Relaxed structures: CuInO2

In CuInO2, every Cu atom was replaced by Ag or Au. Each began in the structure of CuInO2, and the atoms and the lattice relaxed within its symmetry.

AgInO2 (P63/mmc), relaxed in LDA (Quantum ESPRESSO):
{"group": "P6_3/mmc", "cell": {"a": 3.236, "c": 12.418}, "sites": [["Ag", "2c", "1/3", "2/3", 0.25], ["In", "2a", 0, 0, 0], ["O", "4f", "1/3", "2/3", 0.0859]]}

AuInO2 (P63/mmc), relaxed in LDA (Quantum ESPRESSO):
{"group": "P6_3/mmc", "cell": {"a": 3.259, "c": 12.267}, "sites": [["Au", "2c", "1/3", "2/3", 0.25], ["In", "2a", 0, 0, 0], ["O", "4f", "1/3", "2/3", 0.0851]]}
